Computed properties of ZrTi2Pb2Sn2 (Fmmm)

ZrTi2Pb2Sn2 was modelled from ZrTi2Cd2Sn2 (Fmmm; itself made from ScTi2Ga4 by substitution) by replacing Cd by Pb.

How was it computed?
VASP relaxed the cell in PBE, with PBE PAW potentials (Ti_sv, Zr_sv, Sn_d, Pb_d), a 450 eV cutoff, Gaussian smearing of 0.1 eV. That geometry also served for LAK (VASP). A copy was also relaxed with the machine-learned potential PET-MAD-S 1.6.

Computing times, on virtual CPUs of a shared server
Method | k-points | One run
PBE (VASP) | 9×9×9 | 3 min on 8 CPUs
LAK (VASP) | 9×9×9 | 8.5 min on 8 CPUs
PET-MAD-S 1.6 | n/a | under 1 s on 1 CPU
One run is the wall time to compute the 7-atom cell from scratch, at fixed geometry with those k-points, plus any analysis of its bands, orbitals and charges, which differs between methods.

A machine-learned potential finds that this structure, once disturbed, distorts and gains at least 142 meV per atom. The density of states is a broadened average over interpolated bands, and can be 20% or more from the value at the Fermi level itself.

What does the calculation predict?
Property | PBE | PET-MAD-S 1.6 | LAK
Formation energy (eV/atom) | 0.020 | −0.014 | n/a
Volume per atom (Å³) | 23.31 | 22.78 | n/a
Density of states at E_F (states/eV per atom) | 0.81 | n/a | 0.67

It has no band gap in PBE, and the states at the Fermi level are mainly Ti d and Zr d. Local-orbital LDA in the program CP2K disagrees on the volume per atom, giving 20.90 Å³.

What is known of its stability?
At 0 K, PET-MAD-S 1.6 finds it unstable against strain.

Where are the atoms?
{"space_group": "Fmmm (No. 69)", "abc_angstrom": [5.883, 9.857, 11.256], "angles": [90, 90, 90], "sites": [["Ti", "8f", 0.25, 0.25, 0.25], ["Zr", "4a", 0, 0, 0], ["Pb", "8h", 0, 0.3196, 0], ["Sn", "8i", 0, 0, 0.2614]]}